Relaxed structures: Hf3N4

The amount of Pd in Hf3N4 was varied, by putting it in place of one Hf atom in cells of 56, 28 and 14 atoms. In each cell the atoms and the lattice relaxed.

Pd substituting for Hf in Hf3N4 (I-43d), 4.17% Pd, spin-polarized, relaxed in PBEsol (our DFT code):
{"group": "I-4", "cell": {"a": 9.411, "c": 13.338}, "sites": [["Hf", "2b", 0, 0, 0.5], ["Hf", "2c", 0, 0.5, 0.25], ["Hf", "2d", 0, 0.5, 0.75], ["Hf", "8g", 0.057, 0.3056, 0.0606], ["Hf", "8g", 0.0581, 0.3127, 0.5623], ["Hf", "8g", 0.0614, 0.82, 0.8157], ["Hf", "8g", 0.0643, 0.809, 0.3163], ["Hf", "8g", 0.2494, 0.7505, 0.6282], ["N", "8g", 0.0548, 0.8743, 0.6537], ["N", "8g", 0.055, 0.3735, 0.4029], ["N", "8g", 0.0552, 0.373, 0.9026], ["N", "8g", 0.0587, 0.8691, 0.1619], ["N", "8g", 0.1235, 0.3064, 0.2204], ["N", "8g", 0.1273, 0.8105, 0.9799], ["N", "8g", 0.1283, 0.8074, 0.4738], ["N", "8g", 0.129, 0.3098, 0.7186], ["Pd", "2a", 0, 0, 0]]}

Pd substituting for Hf in Hf3N4 (I-43d), 4.17% Pd, spin-polarized, relaxed in r2SCAN (VASP) (doubtful):
{"group": "I-4", "cell": {"a": 9.475, "c": 13.351}, "sites": [["Hf", "2a", 0, 0, 0], ["Hf", "2c", 0, 0.5, 0.25], ["Hf", "2d", 0, 0.5, 0.75], ["Hf", "8g", 0.0547, 0.3046, 0.4397], ["Hf", "8g", 0.0566, 0.3116, 0.9377], ["Hf", "8g", 0.0619, 0.8197, 0.6844], ["Hf", "8g", 0.064, 0.8083, 0.1836], ["Hf", "8g", 0.2492, 0.7503, 0.8721], ["N", "8g", 0.0593, 0.8743, 0.8442], ["N", "8g", 0.0594, 0.373, 0.0953], ["N", "8g", 0.0596, 0.3728, 0.5952], ["N", "8g", 0.0623, 0.8704, 0.3371], ["N", "8g", 0.1232, 0.3104, 0.2821], ["N", "8g", 0.1273, 0.813, 0.5212], ["N", "8g", 0.1278, 0.8122, 0.0282], ["N", "8g", 0.1293, 0.3142, 0.7837], ["Pd", "2b", 0, 0, 0.5]]}

Pd substituting for Hf in Hf3N4 (I-43d), 8.33% Pd, relaxed in PBEsol (our DFT code):
{"group": "P-4", "cell": {"a": 6.653, "c": 6.683}, "sites": [["Hf", "1c", 0.5, 0.5, 0], ["Hf", "2g", 0, 0.5, 0.2355], ["Hf", "4h", 0.1198, 0.2448, 0.8587], ["Hf", "4h", 0.2534, 0.6427, 0.6206], ["N", "4h", 0.0568, 0.3198, 0.5358], ["N", "4h", 0.0763, 0.1894, 0.1727], ["N", "4h", 0.1817, 0.5622, 0.933], ["N", "4h", 0.3179, 0.5754, 0.3048], ["Pd", "1b", 0, 0, 0.5]]}

Pd substituting for Hf in Hf3N4 (I-43d), 8.33% Pd, relaxed in r2SCAN (VASP):
{"group": "P-4", "cell": {"a": 6.697, "c": 6.691}, "sites": [["Hf", "1c", 0.5, 0.5, 0], ["Hf", "2g", 0, 0.5, 0.2357], ["Hf", "4h", 0.1201, 0.2452, 0.8584], ["Hf", "4h", 0.2541, 0.6461, 0.6201], ["N", "4h", 0.0548, 0.3173, 0.5388], ["N", "4h", 0.0719, 0.1926, 0.17], ["N", "4h", 0.1856, 0.558, 0.9281], ["N", "4h", 0.3131, 0.5718, 0.3079], ["Pd", "1b", 0, 0, 0.5]]}

Pd substituting for Hf in Hf3N4 (I-43d), 16.7% Pd, relaxed in PBEsol (our DFT code):
14
Lattice="-3.3607 3.2787 -3.3564 -3.395 -3.313 3.3564 3.395 3.313 3.3564" pbc="T T T"
N -2.051 2.155 -1.381
Hf -1.709 3.95 -0.05
N -3.007 -0.407 0.446
N -1.2 1.961 1.178
Pd -3.371 1.627 1.329
Hf -0.844 -0.104 1.753
Hf 0.858 3.392 1.753
N -1.296 4.412 1.976
Hf -3.388 -1.669 2.437
N -2.842 0.386 2.912
N 2.856 2.902 2.912
Hf -1.638 2.617 3.306
N -0.375 0.382 3.803
N -2.182 -1.987 4.535
